Relaxed structures: TaWS4

Biaxial strain was applied to a sheet of TaWS4 in its plane. Positive strain is tensile. Only the atoms relaxed in the strained cells.

A sheet of TaWS4, -3% biaxial strain in its plane, relaxed in PBE (GPAW):
6
Lattice="5.5143 0 0 0 3.1736 0 0 0 16.2215" pbc="T T F"
S 1.804 0 6.53
S 4.605 1.587 6.506
Ta 3.684 0 8.111
W 0.896 1.587 8.111
S 1.804 0 9.691
S 4.605 1.587 9.716

A sheet of TaWS4, -3% biaxial strain in its plane, relaxed in LDA (SIESTA):
6
Lattice="5.4115 0 0 0 3.1159 0 0 0 16.2215" pbc="T T F"
S 1.776 0 6.532
S 4.514 1.558 6.515
Ta 3.613 0 8.111
W 0.881 1.558 8.111
S 1.776 0 9.689
S 4.514 1.558 9.707

A sheet of TaWS4, -1.5% biaxial strain in its plane, relaxed in PBE (GPAW):
6
Lattice="5.5996 0 0 0 3.2227 0 0 0 16.2215" pbc="T T F"
S 4.678 1.611 6.525
S 1.83 0 6.55
Ta 3.742 0 8.111
W 0.909 1.611 8.111
S 1.83 0 9.671
S 4.678 1.611 9.697

A sheet of TaWS4, -1.5% biaxial strain in its plane, relaxed in LDA (SIESTA):
6
Lattice="5.4952 0 0 0 3.164 0 0 0 16.2215" pbc="T T F"
S 4.586 1.582 6.535
S 1.802 0 6.553
Ta 3.67 0 8.111
W 0.894 1.582 8.111
S 1.802 0 9.668
S 4.586 1.582 9.686

A sheet of TaWS4, +1.5% biaxial strain in its plane, relaxed in PBE (GPAW):
6
Lattice="5.7701 0 0 0 3.3209 0 0 0 16.2215" pbc="T T F"
S 1.883 0 6.585
S 4.824 1.66 6.558
Ta 3.857 0 8.111
W 0.935 1.66 8.111
S 1.883 0 9.636
S 4.824 1.66 9.664

A sheet of TaWS4, +1.5% biaxial strain in its plane, relaxed in LDA (SIESTA):
6
Lattice="5.6625 0 0 0 3.2604 0 0 0 16.2215" pbc="T T F"
S 1.853 0 6.591
S 4.729 1.63 6.569
Ta 3.783 0 8.111
W 0.919 1.63 8.111
S 1.853 0 9.631
S 4.729 1.63 9.652

A sheet of TaWS4, +3% biaxial strain in its plane, relaxed in PBE (GPAW):
6
Lattice="5.8554 0 0 0 3.3699 0 0 0 16.2215" pbc="T T F"
S 1.909 0 6.602
S 4.897 1.685 6.573
Ta 3.915 0 8.111
W 0.948 1.685 8.111
S 1.909 0 9.62
S 4.897 1.685 9.648

A sheet of TaWS4, +3% biaxial strain in its plane, relaxed in LDA (SIESTA):
6
Lattice="5.7462 0 0 0 3.3086 0 0 0 16.2215" pbc="T T F"
S 1.879 0 6.608
S 4.8 1.654 6.585
Ta 3.84 0 8.111
W 0.932 1.654 8.111
S 1.879 0 9.614
S 4.8 1.654 9.636
